Relaxed structures: BaIn3Bi2

Films of BaIn3Bi2 were cut with (001) or (110) faces. Each has the bulk's composition, and bare surfaces. Indices refer to the conventional cell of the ordered crystal (C2/m). The in-plane lattice was held at the bulk's, and all atoms relaxed.

BaIn3Bi2 (C2/m), relaxed in r2SCAN (our DFT code):
{"group": "C2/m", "cell": {"a": 17.143, "b": 5.735, "c": 9.785, "beta": 123.53}, "sites": [["Ba", "4i", 0.1491, 0, 0.0968], ["Bi", "4i", 0.0195, 0.5, 0.1788], ["Bi", "4i", 0.1769, 0, 0.7493], ["In", "4i", 0.0435, 0, 0.3593], ["In", "4i", 0.0941, 0.5, 0.6478], ["In", "4i", 0.229, 0.5, 0.4497]]}

BaIn3Bi2 (C2/m), relaxed in r2SCAN+SOC (our DFT code):
{"group": "C2/m", "cell": {"a": 16.986, "b": 5.792, "c": 9.629, "beta": 122.91}, "sites": [["Ba", "4i", 0.1476, 0, 0.1012], ["Bi", "4i", 0.0164, 0.5, 0.1814], ["Bi", "4i", 0.1839, 0, 0.7645], ["In", "4i", 0.041, 0, 0.3653], ["In", "4i", 0.1003, 0.5, 0.6327], ["In", "4i", 0.2276, 0.5, 0.4487]]}

BaIn3Bi2 (C2/m), relaxed in rev-vdW-DF2 (CP2K):
{"group": "C2/m", "cell": {"a": 17.267, "b": 5.758, "c": 9.657, "beta": 123.03}, "sites": [["Ba", "4i", 0.1443, 0, 0.111], ["Bi", "4i", 0.0137, 0.5, 0.1808], ["Bi", "4i", 0.1953, 0, 0.7948], ["In", "4i", 0.0386, 0, 0.3747], ["In", "4i", 0.1044, 0.5, 0.6363], ["In", "4i", 0.2277, 0.5, 0.4391]]}

The (001) surface of BaIn3Bi2 (C2/m), 7.9 Å film, relaxed in r2SCAN (our DFT code):
12
Lattice="5.7352 0 0 -2.8676 8.5707 0 0 0 19.2321" pbc="T T F"
Ba 2.868 6.475 6.617
Bi 2.868 0.318 6.768
Bi 0 4.189 7.557
In 2.868 3.002 8.206
In 0 1.06 8.344
In 0 6.937 9.091
In 2.868 6.94 10.141
In 0 4.246 10.888
In 2.868 2.303 11.026
Bi 0 1.117 11.676
Bi 2.868 4.988 12.464
Ba 0 7.402 12.615

The (001) surface of BaIn3Bi2 (C2/m), 7.9 Å film, relaxed in PBEsol (our DFT code):
12
Lattice="5.7064 0 0 -2.8532 8.3698 0 0 0 19.2321" pbc="T T F"
Ba 2.853 6.397 6.646
Bi 2.853 0.369 6.797
Bi 0 4.142 7.561
In 2.853 3.039 8.242
In 0 1.073 8.407
In 0 6.843 9.119
In 2.853 6.709 10.113
In 0 4.108 10.825
In 2.853 2.143 10.991
Bi 0 1.04 11.671
Bi 2.853 4.813 12.435
Ba 0 7.154 12.586

The (001) surface of BaIn3Bi2 (C2/m), 7.9 Å film, relaxed in r2SCAN+SOC (our DFT code):
12
Lattice="5.7901 0 0 -2.895 8.4918 0 0 0 19.2321" pbc="T T F"
Ba 2.895 6.425 6.625
Bi 2.895 0.31 6.742
Bi 0 4.16 7.501
In 2.895 2.986 8.202
In 0 1.068 8.36
In 0 6.861 9.098
In 2.895 6.888 10.134
In 0 4.189 10.872
In 2.895 2.271 11.03
Bi 0 1.097 11.731
Bi 2.895 4.948 12.49
Ba 0 7.324 12.607

The (001) surface of BaIn3Bi2 (C2/m), 7.9 Å film, relaxed in rev-vdW-DF2 (CP2K):
12
Lattice="5.7555 0 0 -2.8777 8.6334 0 0 0 19.2321" pbc="T T F"
Ba 2.878 6.585 6.585
Bi 2.878 0.378 6.713
Bi 0 4.282 7.51
In 2.878 3.116 8.21
In 0 1.099 8.393
In 0 7.076 9.098
In 2.878 6.903 10.134
In 0 4.246 10.839
In 2.878 2.229 11.022
Bi 0 1.062 11.722
Bi 2.878 4.966 12.519
Ba 0 7.393 12.647

The (110) surface of BaIn3Bi2 (C2/m), 10.6 Å film, relaxed in r2SCAN (our DFT code):
24
Lattice="9.0375 0.0612 0 -3.9695 8.3088 0 0 0 23.1406" pbc="T T F"
In 3.516 5.517 6.868
Bi 4.055 2.382 7.37
In 6.355 4.441 7.631
Ba -2.368 8.107 7.722
In 0.736 6.32 8.044
Bi -0.677 2.439 8.721
In 2.041 3.763 9.041
Bi 3.391 7.708 9.432
In 5.386 5.571 10.171
Ba 5.084 1.831 10.739
Bi -0.96 7.035 10.949
In -0.695 4.062 11.253
In 2.014 6.608 11.888
Bi 2.279 3.634 12.191
Ba 0.204 0.53 12.402
In 4.971 5.159 12.97
Bi 6.965 3.023 13.708
In -0.721 6.906 14.1
Bi 1.997 8.23 14.419
In 0.583 4.349 15.097
Ba 3.687 2.562 15.418
In 4.002 6.29 15.509
Bi -2.736 8.287 15.77
In -2.197 5.153 16.272

The (110) surface of BaIn3Bi2 (C2/m), 10.6 Å film, relaxed in r2SCAN+SOC (our DFT code):
24
Lattice="8.9715 -0.0159 0 -4.0112 8.2668 0 0 0 23.1406" pbc="T T F"
In 3.465 5.409 6.803
Bi 4.047 2.288 7.353
In 6.318 4.361 7.624
Ba -2.431 8.019 7.658
In 0.623 6.093 7.941
Bi -0.649 2.383 8.663
In 2.075 3.696 9.101
Bi 3.278 7.538 9.374
In 5.344 5.463 10.172
Ba 5.075 1.806 10.743
Bi -0.983 7.065 10.862
In -0.732 4.063 11.204
In 1.951 6.497 11.937
Bi 2.203 3.496 12.278
Ba 0.156 0.488 12.398
In 4.847 5.082 12.968
Bi 6.913 3.007 13.767
In -0.856 6.865 14.039
Bi 1.868 8.178 14.477
In 0.597 4.468 15.2
Ba 3.651 2.542 15.482
In 3.873 6.184 15.516
Bi 1.184 0.006 15.788
In -2.245 5.151 16.337
